Relaxed structures: CaO

A uniaxial stress strained CaO along [110]. Positive strain is tensile. The atoms and the rest of the lattice relaxed, so that the only stress is the imposed one.

CaO (Fm-3m), -3% uniaxial strain along [110], relaxed in r2SCAN (VASP):
{"group": "Immm", "cell": {"a": 3.299, "b": 3.429, "c": 4.833}, "sites": [["Ca", "2a", 0, 0, 0], ["O", "2c", 0, 0, 0.5]]}

CaO (Fm-3m), -3% uniaxial strain along [110], relaxed in PBEsol (Quantum ESPRESSO):
{"group": "Immm", "cell": {"a": 3.271, "b": 3.4, "c": 4.793}, "sites": [["Ca", "2a", 0, 0, 0], ["O", "2c", 0, 0, 0.5]]}

CaO (Fm-3m), -3% uniaxial strain along [110], relaxed in LDA (VASP):
{"group": "Immm", "cell": {"a": 3.23, "b": 3.361, "c": 4.729}, "sites": [["Ca", "2a", 0, 0, 0], ["O", "2c", 0, 0, 0.5]]}

CaO (Fm-3m), -1.5% uniaxial strain along [110], relaxed in r2SCAN (VASP):
{"group": "Immm", "cell": {"a": 3.35, "b": 3.414, "c": 4.822}, "sites": [["Ca", "2a", 0, 0, 0], ["O", "2c", 0, 0, 0.5]]}

CaO (Fm-3m), -1.5% uniaxial strain along [110], relaxed in PBEsol (Quantum ESPRESSO):
{"group": "Immm", "cell": {"a": 3.321, "b": 3.385, "c": 4.782}, "sites": [["Ca", "2a", 0, 0, 0], ["O", "2c", 0, 0, 0.5]]}

CaO (Fm-3m), -1.5% uniaxial strain along [110], relaxed in LDA (VASP):
{"group": "Immm", "cell": {"a": 3.279, "b": 3.345, "c": 4.72}, "sites": [["Ca", "2a", 0, 0, 0], ["O", "2c", 0, 0, 0.5]]}

CaO (Fm-3m), +1.5% uniaxial strain along [110], relaxed in r2SCAN (VASP):
{"group": "Immm", "cell": {"a": 3.388, "b": 3.452, "c": 4.795}, "sites": [["Ca", "2a", 0, 0, 0], ["O", "2c", 0, 0, 0.5]]}

CaO (Fm-3m), +1.5% uniaxial strain along [110], relaxed in PBEsol (Quantum ESPRESSO):
{"group": "Immm", "cell": {"a": 3.36, "b": 3.422, "c": 4.754}, "sites": [["Ca", "2a", 0, 0, 0], ["O", "2c", 0, 0, 0.5]]}

CaO (Fm-3m), +1.5% uniaxial strain along [110], relaxed in LDA (VASP):
{"group": "Immm", "cell": {"a": 3.315, "b": 3.379, "c": 4.696}, "sites": [["Ca", "2a", 0, 0, 0], ["O", "2c", 0, 0, 0.5]]}

CaO (Fm-3m), +3% uniaxial strain along [110], relaxed in r2SCAN (VASP):
{"group": "Immm", "cell": {"a": 3.378, "b": 3.503, "c": 4.78}, "sites": [["Ca", "2a", 0, 0, 0], ["O", "2c", 0, 0, 0.5]]}

CaO (Fm-3m), +3% uniaxial strain along [110], relaxed in PBEsol (Quantum ESPRESSO):
{"group": "Immm", "cell": {"a": 3.349, "b": 3.473, "c": 4.738}, "sites": [["Ca", "2a", 0, 0, 0], ["O", "2c", 0, 0, 0.5]]}

CaO (Fm-3m), +3% uniaxial strain along [110], relaxed in LDA (VASP):
{"group": "Immm", "cell": {"a": 3.303, "b": 3.429, "c": 4.682}, "sites": [["Ca", "2a", 0, 0, 0], ["O", "2c", 0, 0, 0.5]]}

CaO (Fm-3m), +3% uniaxial strain along [110], other dimensions held, relaxed in r2SCAN (VASP):
{"group": "Immm", "cell": {"a": 3.401, "b": 3.503, "c": 4.809}, "sites": [["Ca", "2a", 0, 0, 0], ["O", "2c", 0, 0, 0.5]]}

CaO (Fm-3m), +3% uniaxial strain along [110], other dimensions held, relaxed in PBEsol (Quantum ESPRESSO):
{"group": "Immm", "cell": {"a": 3.372, "b": 3.473, "c": 4.768}, "sites": [["Ca", "2a", 0, 0, 0], ["O", "2c", 0, 0, 0.5]]}

CaO (Fm-3m), +3% uniaxial strain along [110], other dimensions held, relaxed in LDA (VASP):
{"group": "Immm", "cell": {"a": 3.329, "b": 3.429, "c": 4.708}, "sites": [["Ca", "2a", 0, 0, 0], ["O", "2c", 0, 0, 0.5]]}
